TiWAs (P-62m)

TiWAs was modelled from TiCrAs (P-62m) by replacing Cr by W.

Method
The geometry is from r2SCAN (VASP, 500 eV cutoff) under symmetry constraints. Single-point runs followed with the hybrid HSE06 (VASP). Values from the machine-learned potential MACE-MPA-0 and LAK (VASP) follow a separate relaxation.

Computing times, on virtual CPUs of a shared Intel Xeon server
Method | k-points | One run
r2SCAN (VASP) | 6×6×10 | not given
r2SCAN (GPAW) | 6×6×10 | 2.6 min on 8 CPUs
MS-B86bl (VASP) | 6×6×10 | not given
LAK (VASP) | 6×6×10 | not given
HSE06 (VASP) | 6×6×10 | not given
MACE-MPA-0 | n/a | under 1 s on 1 CPU
PBEsol+DMFT (w2dynamics) | 12×6×6 | not given
One run is the wall time to compute the 9-atom cell from scratch, at fixed geometry with those k-points, plus any analysis of its bands, orbitals and charges, which differs between methods. HSE06 (VASP) takes its exact exchange from every second k-point along each axis. DMFT's k-points and times are for primitive cells, which can have fewer atoms, and one run covers its bands and all the iterations of its loop.

HSE06 tends to make a metal's bands too wide and its moments too large, so a GGA is often nearer to measurement. The density of states is a broadened average over interpolated bands, and can be 20% or more from the value at the Fermi level itself.

Structure
Hexagonal, P-62m (No. 189), with a = 6.947 Å, c = 3.345 Å
Ti 3f (0, 0.4007, 0)
W 3g (0, 0.7373, 1/2)
As 1a (0, 0, 0), 2d (1/3, 2/3, 1/2)

Properties
Property | Method and value
Formation energy (eV/atom) | r2SCAN gives −0.460, MACE-MPA-0 gives −0.377, LAK gives −0.380
Volume per atom (Å³) | r2SCAN gives 15.53, MACE-MPA-0 gives 15.64, LAK gives 15.78
Bulk modulus (GPa) | MACE-MPA-0 gives 223
Density of states at E_F (states/eV per atom) | r2SCAN gives 0.36, HSE06 gives 0.23, LAK gives 0.35

It has no band gap in r2SCAN, and the states at the Fermi level are mainly W d and Ti d. It has none in HSE06 either. Dynamical mean-field theory (PBEsol+DMFT in w2dynamics; U = 3.7 eV and J = 0.57 eV on Ti d; a static U of 2 eV on As p) describes the paramagnet at 600 K. Such results depend on U and J, and some true Mott insulators stay metals. The paramagnet is a Fermi liquid. It has a mass enhancement of 1.1 and no large unscreened d moment.

Stability
At 0 K, MACE-MPA-0 finds no imaginary vibration in a supercell of 18 atoms.